Relaxed structures: Y3IrRhPtZn3

One point defect at a time was put into Y3IrRhPtZn3: Y vacancy; Rh interstitial. The perfect cell has 27 atoms. Its lattice was held, and the atoms relaxed.

Y3IrRhPtZn3 (P3), relaxed in r2SCAN:
{"group": "P3", "cell": {"a": 7.18, "c": 3.844}, "sites": [["Ir", "1b", "1/3", "2/3", 0.4997], ["Pt", "1c", "2/3", "1/3", 0.4998], ["Rh", "1a", 0, 0, 0.0003], ["Y", "3d", 0.0064, 0.4071, 0.9998], ["Zn", "3d", 0.0036, 0.7555, 0.5003]]}

Y3IrRhPtZn3 (P3), relaxed in PBEsol:
{"group": "P3", "cell": {"a": 7.126, "c": 3.805}, "sites": [["Ir", "1c", "2/3", "1/3", 0.5003], ["Pt", "1b", "1/3", "2/3", 0.5002], ["Rh", "1a", 0, 0, 0.9998], ["Y", "3d", 0.4062, 0.0063, 0.0002], ["Zn", "3d", 0.2497, 0.2471, 0.4998]]}

A neutral Y vacancy in Y3IrRhPtZn3 (P3), 27-atom cell, relaxed in r2SCAN:
26
Lattice="-3.5898 6.2177 3.8437 -3.5898 -6.2177 3.8437 7.1796 0 3.8437" pbc="T T T"
Zn -1.631 0.011 1.939
Zn 0.71 1.439 1.919
Zn 0.831 -1.395 1.95
Y -1.544 -2.531 3.896
Y 2.956 -0.011 3.888
Y -1.402 2.506 3.928
Rh 0.021 -0.047 4.094
Pt -0.022 -4.18 5.71
Ir 3.663 -2.03 5.713
Ir -3.629 -2.141 5.775
Zn -1.898 -0.054 5.829
Zn 0.95 1.633 5.82
Pt -3.629 2.105 5.777
Pt 3.689 2.077 5.775
Ir -0.001 4.193 5.77
Zn 1.016 -1.712 5.909
Y -4.36 -0.068 7.642
Rh 0.003 0.006 7.635
Y -1.426 2.576 7.65
Y 2.169 3.784 7.642
Y -1.497 -2.505 7.653
Y 2.912 -0.045 7.666
Zn 0.947 -1.607 9.495
Zn -1.801 0.043 9.523
Zn 0.804 1.622 9.547
Rh -0.009 0.02 11.369

A neutral Y vacancy in Y3IrRhPtZn3 (P3), 27-atom cell, relaxed in PBEsol:
26
Lattice="-3.563 6.1713 3.8046 -3.563 -6.1713 3.8046 7.126 0 3.8046" pbc="T T T"
Zn 0.831 -1.407 1.934
Zn -1.629 0.016 1.929
Zn 0.732 1.433 1.913
Y -1.527 -2.506 3.856
Y 2.93 -0.013 3.852
Y -1.39 2.484 3.885
Rh 0.026 -0.052 4.064
Pt -0.034 -4.158 5.657
Ir -3.617 -2.132 5.702
Ir 3.636 -2.021 5.664
Pt -3.601 2.093 5.719
Pt 3.673 2.068 5.704
Ir -0.004 4.164 5.712
Zn -1.906 -0.048 5.764
Zn 0.962 1.639 5.756
Zn 1.013 -1.722 5.86
Rh 0 0.011 7.534
Y -1.491 -2.48 7.57
Y -4.333 -0.07 7.562
Y 2.89 -0.036 7.581
Y -1.413 2.548 7.577
Y 2.157 3.759 7.565
Zn 0.927 -1.582 9.393
Zn -1.794 0.044 9.422
Zn 0.816 1.605 9.444
Rh -0.016 0.026 11.267

A neutral Rh interstitial in Y3IrRhPtZn3 (P3), 27-atom cell, relaxed in r2SCAN:
28
Lattice="-3.5898 6.2177 3.8437 -3.5898 -6.2177 3.8437 7.1796 0 3.8437" pbc="T T T"
Rh -0.216 0.031 0.447
Rh 0.117 0.021 3.565
Y 2.938 -0.024 3.733
Y -1.485 -2.491 3.789
Y -1.393 2.569 3.794
Zn -1.491 -0.011 5.463
Zn 0.937 -1.487 5.626
Zn 0.901 1.561 5.621
Pt 0.086 -4.145 5.671
Ir 0.099 4.204 5.652
Zn -2.702 -4.376 5.819
Ir 3.541 -2.09 5.783
Pt -3.577 1.952 5.837
Pt 3.543 2.109 5.786
Zn -2.684 4.435 5.813
Ir -3.535 -1.889 5.855
Zn 5.143 -0.004 5.906
Y -1.352 -2.492 7.623
Rh 0.201 0.02 7.615
Y -1.307 2.592 7.611
Rh -2.456 0.074 7.678
Y 2.157 -3.578 7.761
Y -4.858 -0.006 7.8
Y 2.862 -0.021 7.751
Y 2.081 3.655 7.759
Zn 0.825 -1.522 9.634
Zn 0.771 1.557 9.644
Zn -1.435 -0.026 9.853

A neutral Rh interstitial in Y3IrRhPtZn3 (P3), 27-atom cell, relaxed in PBEsol:
28
Lattice="-3.563 6.1713 3.8046 -3.563 -6.1713 3.8046 7.126 0 3.8046" pbc="T T T"
Rh -0.223 0.031 0.459
Rh 0.132 0.022 3.509
Y -1.466 -2.472 3.746
Y 2.922 -0.025 3.701
Y -1.375 2.549 3.75
Zn -1.484 -0.001 5.383
Pt 0.103 -4.127 5.598
Zn 0.923 -1.489 5.557
Zn 0.898 1.555 5.554
Ir 0.111 4.186 5.579
Ir 3.512 -2.077 5.733
Pt 3.514 2.098 5.739
Zn -2.656 4.378 5.748
Zn -2.666 -4.324 5.754
Ir -3.504 -1.857 5.802
Pt -3.547 1.918 5.784
Zn 5.09 0.001 5.871
Y -1.322 -2.482 7.542
Rh 0.18 0.019 7.534
Y -1.285 2.568 7.529
Rh -2.453 0.059 7.59
Y 2.137 -3.551 7.69
Y -4.839 0 7.733
Y 2.825 -0.019 7.671
Y 2.061 3.63 7.685
Zn 0.812 -1.509 9.551
Zn 0.769 1.544 9.557
Zn -1.44 -0.013 9.762
